Computed properties of InAl3NSb3 (Pmm2)

This crystal was built from InAl3PSb3 (Pmm2; itself made from AlSb by substitution) by replacing P by N.

Method
We optimised the atoms and lattice with plane-wave PBEsol in VASP, keeping the symmetry. For comparison we relaxed it with r2SCAN (VASP) and SOGGA11 (VASP).

Computing times, on virtual CPUs of a shared Intel Xeon server
Method | k-points | One run
PBEsol (VASP) | 8×8×3 | 2.1 min on 1 CPU
SOGGA11 (VASP) | 8×8×3 | 2.7 min on 1 CPU
r2SCAN (VASP) | 8×8×3 | 2.3 min on 2 CPUs
One run is the wall time to compute the 8-atom cell from scratch, at fixed geometry with those k-points, plus any analysis of its bands, orbitals and charges, which differs between methods.

A machine-learned potential finds that this structure, once disturbed, distorts and gains at least 131 meV per atom. SOGGA11 is a GGA of the Minnesota family, which keeps the gradient expansion to second order and was otherwise fitted to molecules. The density of states is a broadened average over interpolated bands, and can be 20% or more from the value at the Fermi level itself.

Structure
The crystal is orthorhombic (Pmm2). Its primitive cell in POSCAR format:
InAl3NSb3
1.0
4.1379 0 0
0 4.0543 0
0 0 11.3194
Al N In Sb
3 1 1 3
Direct
0 0 0.9683
0 0 0.5844
0.5 0.5 0.6754
0.5 0 0.6301
0.5 0.5 0.2757
0.5 0 0.1096
0 0.5 0.4341
0 0.5 0.8224

Properties
Property | PBEsol | r2SCAN | SOGGA11
Formation energy (eV/atom) | −0.038 | −0.124 | −0.020
Volume per atom (Å³) | 23.74 | 24.10 | 24.08
Bulk modulus (GPa) | 63 | n/a | n/a
Density of states at E_F (states/eV per atom) | 0.17 | 0.09 | 0.17
Shear modulus (GPa) | 20 | n/a | n/a
Debye temperature from elasticity (K) | 231 | n/a | n/a
Highest phonon at Γ (cm⁻¹) | 363 | 394 | 397

It has no band gap in PBEsol. The machine-learned potential MACE-MPA-0 has no result, as its cell changes shape by over a third as it relaxes.

Stability
At 0 K, PBEsol finds no imaginary vibration at the zone centre, though SOGGA11 finds it unstable, with imaginary vibration at the zone centre (down to 27i cm⁻¹).